Relaxed structures: Cu2SnSSe2

In Cu2SnSSe2, a fraction x of the Se atoms was replaced by Te. Every composition used one cell of 12 atoms with 4 of these sites, and the atoms and the lattice relaxed.

Cu2SnSSe2 (Cmc21), relaxed in HSE06:
{"group": "Cmc2_1", "cell": {"a": 11.967, "b": 6.884, "c": 6.557}, "sites": [["Cu", "8b", 0.1582, 0.1736, 0.9989], ["S", "4a", 0, 0.3306, 0.1215], ["Se", "8b", 0.1743, 0.1592, 0.6293], ["Sn", "4a", 0, 0.3229, 0.5065]]}

Cu4Sn2S2TeSe3 (P1), relaxed in PBEsol:
12
Lattice="5.9788 -3.4172 0.0088 5.9901 3.4367 0.01 0.0105 0.0012 6.5724" pbc="T T T"
Sn 5.994 -1.2 0.013
Cu 7.902 2.248 0.166
S 5.969 1.25 0.738
Se 2.147 1.098 0.887
Se 9.877 1.058 0.891
Cu 4.163 -2.294 3.242
Cu 7.89 -2.11 3.256
Sn 5.882 1.166 3.292
S 5.981 -1.257 4.02
Te 2.151 -1.047 4.195
Se 9.812 -1.028 4.192
Cu 4.096 2.237 6.564

Cu4Sn2S2TeSe3 (P1), relaxed in HSE06:
12
Lattice="6.0665 -3.4639 0.0095 6.0831 3.4927 0.0164 0.0145 0.0066 6.628" pbc="T T T"
Sn 6.075 -1.217 0.034
Cu 7.999 2.285 0.16
S 6.047 1.173 0.814
Se 10.081 1.119 0.875
Se 2.116 1.154 0.858
Cu 4.244 -2.323 3.276
Cu 7.991 -2.134 3.281
Sn 6.002 1.2 3.347
S 6.069 -1.178 4.125
Te 2.156 -1.079 4.2
Se 10.019 -1.081 4.185
Cu 4.168 2.285 6.609

Cu2SnSTeSe (P21), relaxed in PBEsol:
{"group": "P2_1", "cell": {"a": 6.925, "b": 6.649, "c": 6.959, "beta": 119.4}, "sites": [["Cu", "2a", 0.013, 0.0169, 0.6964], ["Cu", "2a", 0.35, 0.9911, 0.3189], ["S", "2a", 0.3196, 0.109, 0.0038], ["Se", "2a", 0.3384, 0.6349, 0.3606], ["Sn", "2a", 0.3402, 0.4953, 0.018], ["Te", "2a", 0.0254, 0.1373, 0.3528]]}

Cu2SnSTeSe (P21), relaxed in HSE06:
{"group": "P2_1", "cell": {"a": 7.025, "b": 6.702, "c": 7.056, "beta": 119.24}, "sites": [["Cu", "2a", 0.0153, 0.0164, 0.6999], ["Cu", "2a", 0.3482, 0.9891, 0.3167], ["S", "2a", 0.3336, 0.1191, 0.0041], ["Se", "2a", 0.3401, 0.6274, 0.3502], ["Sn", "2a", 0.336, 0.499, 0.0127], ["Te", "2a", 0.0197, 0.1334, 0.3477]]}

Cu4Sn2S2Te3Se (P1), relaxed in PBEsol:
12
Lattice="6.1373 -3.4819 -0.0106 6.1539 3.5106 -0.0048 -0.0086 0.0055 6.733" pbc="T T T"
Cu 4.186 2.164 0.092
Cu 8.013 2.345 0.083
S 6.144 1.27 0.727
Se 2.176 1.085 0.899
Te 10.115 1.108 0.917
Cu 8.015 -2.197 3.24
Sn 6.144 1.15 3.296
Cu 4.271 -2.204 3.432
S 6.171 -1.262 4.08
Te 10.06 -1.064 4.284
Te 2.179 -1.027 4.293
Sn 6.233 -1.169 6.672

Cu4Sn2S2Te3Se (P1), relaxed in HSE06:
12
Lattice="6.2316 -3.5305 -0.0139 6.2532 3.5681 -0.0116 -0.0142 0.0022 6.7757" pbc="T T T"
Cu 4.277 2.203 0.068
Cu 8.128 2.386 0.064
S 6.253 1.185 0.79
Se 2.144 1.158 0.853
Te 10.319 1.159 0.883
Cu 8.12 -2.229 3.254
Sn 6.244 1.18 3.342
Cu 4.359 -2.236 3.452
S 6.27 -1.188 4.182
Te 2.171 -1.077 4.276
Te 10.257 -1.108 4.257
Sn 6.299 -1.198 6.737

Cu2SnSTe2 (Cmc21), relaxed in PBEsol:
{"group": "Cmc2_1", "cell": {"a": 12.449, "b": 7.061, "c": 6.815}, "sites": [["Cu", "8b", 0.1523, 0.1845, 0.0072], ["S", "4a", 0, 0.3206, 0.107], ["Sn", "4a", 0, 0.3368, 0.4871], ["Te", "8b", 0.1781, 0.1526, 0.638]]}

Cu2SnSTe2 (Cmc21), relaxed in r2SCAN+D3(BJ)-ATM:
{"group": "Cmc2_1", "cell": {"a": 12.484, "b": 7.102, "c": 6.829}, "sites": [["Cu", "8b", 0.152, 0.1839, 0.0071], ["S", "4a", 0, 0.3246, 0.1106], ["Sn", "4a", 0, 0.3373, 0.4879], ["Te", "8b", 0.1762, 0.1549, 0.6359]]}

Cu2SnSTe2 (Cmc21), relaxed in HSE06:
{"group": "Cmc2_1", "cell": {"a": 12.649, "b": 7.17, "c": 6.852}, "sites": [["Cu", "8b", 0.1507, 0.1841, 0.0062], ["S", "4a", 0, 0.3339, 0.1172], ["Sn", "4a", 0, 0.3353, 0.4916], ["Te", "8b", 0.1744, 0.1579, 0.6316]]}
